Relaxed structures: Mg2TiSiO6

In Mg2TiSiO6, one Si atom in 4 was replaced by B or Ga. All runs used one cell of 40 atoms, in which the atoms and the lattice relaxed.

B substituting for Si in Mg2TiSiO6 (R3), 1 in 4, spin-polarized, relaxed in PBEsol (VASP):
{"group": "R3", "cell": {"a": 9.887, "c": 13.422}, "sites": [["B", "3a", 0, 0, 0.0841], ["Mg", "3a", 0, 0, 0.3616], ["Mg", "3a", 0, 0, 0.8533], ["Mg", "9b", 0.0028, 0.5006, 0.3645], ["Mg", "9b", 0.0072, 0.503, 0.8574], ["O", "9b", 0.0004, 0.1974, 0.4197], ["O", "9b", 0.0022, 0.6884, 0.4236], ["O", "9b", 0.0182, 0.1492, 0.08], ["O", "9b", 0.0312, 0.3547, 0.5752], ["O", "9b", 0.0338, 0.8548, 0.5761], ["O", "9b", 0.1509, 0.6821, 0.5774], ["O", "9b", 0.1646, 0.1557, 0.2625], ["O", "9b", 0.1697, 0.028, 0.75], ["Si", "9b", 0.1659, 0.3349, 0.4854], ["Ti", "3a", 0, 0, 0.6441], ["Ti", "9b", 0.1661, 0.8313, 0.9803]]}

Ga substituting for Si in Mg2TiSiO6 (R3), 1 in 4, spin-polarized, relaxed in PBEsol (VASP):
{"group": "R3", "cell": {"a": 9.969, "c": 13.271}, "sites": [["Ga", "3a", 0, 0, 0.1494], ["Mg", "3a", 0, 0, 0.3641], ["Mg", "3a", 0, 0, 0.8575], ["Mg", "9b", 0.0037, 0.5022, 0.3646], ["Mg", "9b", 0.1676, 0.832, 0.1918], ["O", "9b", 0.0028, 0.6922, 0.4198], ["O", "9b", 0.0066, 0.1945, 0.4169], ["O", "9b", 0.0267, 0.1789, 0.0796], ["O", "9b", 0.033, 0.3538, 0.573], ["O", "9b", 0.0342, 0.8553, 0.5766], ["O", "9b", 0.1481, 0.6804, 0.5763], ["O", "9b", 0.16, 0.1453, 0.2512], ["O", "9b", 0.1693, 0.0293, 0.7494], ["Si", "9b", 0.167, 0.3344, 0.4833], ["Ti", "3a", 0, 0, 0.6456], ["Ti", "9b", 0.0029, 0.4991, 0.6452]]}
